Relaxed structures: Pd7Ni

In Pd7Ni, every Ni atom was replaced by Li, Fe, Co or Ir. Each began in the structure of Pd7Ni, and the atoms and the lattice relaxed within its symmetry.

Pd7Ni (Fm-3m), spin-polarized, relaxed in LDA (VASP) (doubtful):
{"group": "Fm-3m", "cell": {"a": 7.61}, "sites": [["Ni", "4a", 0, 0, 0], ["Pd", "4b", 0, 0, 0.5], ["Pd", "24d", 0, 0.25, 0.25]]}

Pd7Ni (Fm-3m), spin-polarized, relaxed in TM (VASP) (doubtful):
{"group": "Fm-3m", "cell": {"a": 7.697}, "sites": [["Ni", "4a", 0, 0, 0], ["Pd", "4b", 0, 0, 0.5], ["Pd", "24d", 0, 0.25, 0.25]]}

Pd7Ni (Fm-3m), spin-polarized, relaxed in HISS (our DFT code):
{"group": "Fm-3m", "cell": {"a": 7.755}, "sites": [["Ni", "4a", 0, 0, 0], ["Pd", "4b", 0, 0, 0.5], ["Pd", "24d", 0, 0.25, 0.25]]}

Pd7Ni (Fm-3m), spin-polarized, relaxed in HSE06 (our DFT code):
{"group": "Fm-3m", "cell": {"a": 7.757}, "sites": [["Ni", "4a", 0, 0, 0], ["Pd", "4b", 0, 0, 0.5], ["Pd", "24d", 0, 0.25, 0.25]]}

Pd7Ni (Fm-3m), spin-polarized, relaxed in vdW-DF-C09 (SIESTA) (doubtful):
{"group": "Fm-3m", "cell": {"a": 7.676}, "sites": [["Ni", "4a", 0, 0, 0], ["Pd", "4b", 0, 0, 0.5], ["Pd", "24d", 0, 0.25, 0.25]]}

Pd7Li (Fm-3m), relaxed in TM (VASP):
{"group": "Fm-3m", "cell": {"a": 7.721}, "sites": [["Li", "4a", 0, 0, 0], ["Pd", "4b", 0, 0, 0.5], ["Pd", "24d", 0, 0.25, 0.25]]}

Pd7Li (Fm-3m), relaxed in r2SCAN+rVV10 (our DFT code):
{"group": "Fm-3m", "cell": {"a": 7.722}, "sites": [["Li", "4a", 0, 0, 0], ["Pd", "4b", 0, 0, 0.5], ["Pd", "24d", 0, 0.25, 0.25]]}

Pd7Fe (Fm-3m), spin-polarized, relaxed in TM (VASP):
{"group": "Fm-3m", "cell": {"a": 7.735}, "sites": [["Fe", "4a", 0, 0, 0], ["Pd", "4b", 0, 0, 0.5], ["Pd", "24d", 0, 0.25, 0.25]]}

Pd7Ir (Fm-3m), relaxed in TM (VASP):
{"group": "Fm-3m", "cell": {"a": 7.756}, "sites": [["Ir", "4a", 0, 0, 0], ["Pd", "4b", 0, 0, 0.5], ["Pd", "24d", 0, 0.25, 0.25]]}

Pd7Ir (Fm-3m), relaxed in HISS (our DFT code):
{"group": "Fm-3m", "cell": {"a": 7.772}, "sites": [["Ir", "4a", 0, 0, 0], ["Pd", "4b", 0, 0, 0.5], ["Pd", "24d", 0, 0.25, 0.25]]}

Pd7Ir (Fm-3m), relaxed in vdW-DF-C09 (SIESTA):
{"group": "Fm-3m", "cell": {"a": 7.73}, "sites": [["Ir", "4a", 0, 0, 0], ["Pd", "4b", 0, 0, 0.5], ["Pd", "24d", 0, 0.25, 0.25]]}

Pd7Li (Fm-3m), held on the lattice of Pd7Ni, relaxed in r2SCAN (our DFT code):
{"group": "Fm-3m", "cell": {"a": 7.746}, "sites": [["Li", "4a", 0, 0, 0], ["Pd", "4b", 0, 0, 0.5], ["Pd", "24d", 0, 0.25, 0.25]]}

Pd7Li (Fm-3m), held on the lattice of Pd7Ni, relaxed in PBEsol (our DFT code):
{"group": "Fm-3m", "cell": {"a": 7.679}, "sites": [["Li", "4a", 0, 0, 0], ["Pd", "4b", 0, 0, 0.5], ["Pd", "24d", 0, 0.25, 0.25]]}

Pd7Li (Fm-3m), held on the lattice of Pd7Ni, relaxed in LDA (VASP):
{"group": "Fm-3m", "cell": {"a": 7.61}, "sites": [["Li", "4a", 0, 0, 0], ["Pd", "4b", 0, 0, 0.5], ["Pd", "24d", 0, 0.25, 0.25]]}

Pd7Li (Fm-3m), held on the lattice of Pd7Ni, relaxed in TM (VASP):
{"group": "Fm-3m", "cell": {"a": 7.697}, "sites": [["Li", "4a", 0, 0, 0], ["Pd", "4b", 0, 0, 0.5], ["Pd", "24d", 0, 0.25, 0.25]]}

Pd7Li (Fm-3m), held on the lattice of Pd7Ni, relaxed in r2SCAN+rVV10 (our DFT code):
{"group": "Fm-3m", "cell": {"a": 7.711}, "sites": [["Li", "4a", 0, 0, 0], ["Pd", "4b", 0, 0, 0.5], ["Pd", "24d", 0, 0.25, 0.25]]}

Pd7Li (Fm-3m), held on the lattice of Pd7Ni, relaxed in HSE06 (our DFT code):
{"group": "Fm-3m", "cell": {"a": 7.757}, "sites": [["Li", "4a", 0, 0, 0], ["Pd", "4b", 0, 0, 0.5], ["Pd", "24d", 0, 0.25, 0.25]]}
